Relaxed structures: Ti2CN

In Ti2CN at 8 GPa, every Ti atom was replaced by V, Cr, Zr or Hf. Each began in the structure of Ti2CN, and the atoms and the lattice relaxed at 8 GPa within its symmetry.

V2CN (P4/mmm), at 8 GPa, relaxed in PBEsol (VASP):
{"group": "P4/mmm", "cell": {"a": 2.874, "c": 4.066}, "sites": [["C", "1c", 0.5, 0.5, 0], ["N", "1b", 0, 0, 0.5], ["V", "1a", 0, 0, 0], ["V", "1d", 0.5, 0.5, 0.5]]}

Cr2CN (P4/mmm), at 8 GPa, spin-polarized, relaxed in PBEsol (VASP):
{"group": "P4/mmm", "cell": {"a": 2.834, "c": 4.024}, "sites": [["C", "1c", 0.5, 0.5, 0], ["Cr", "1a", 0, 0, 0], ["Cr", "1d", 0.5, 0.5, 0.5], ["N", "1b", 0, 0, 0.5]]}

Zr2CN (P4/mmm), at 8 GPa, relaxed in PBEsol (VASP):
{"group": "P4/mmm", "cell": {"a": 3.231, "c": 4.566}, "sites": [["C", "1c", 0.5, 0.5, 0], ["N", "1b", 0, 0, 0.5], ["Zr", "1a", 0, 0, 0], ["Zr", "1d", 0.5, 0.5, 0.5]]}

Hf2CN (P4/mmm), at 8 GPa, relaxed in PBEsol (VASP):
{"group": "P4/mmm", "cell": {"a": 3.187, "c": 4.505}, "sites": [["C", "1c", 0.5, 0.5, 0], ["Hf", "1a", 0, 0, 0], ["Hf", "1d", 0.5, 0.5, 0.5], ["N", "1b", 0, 0, 0.5]]}
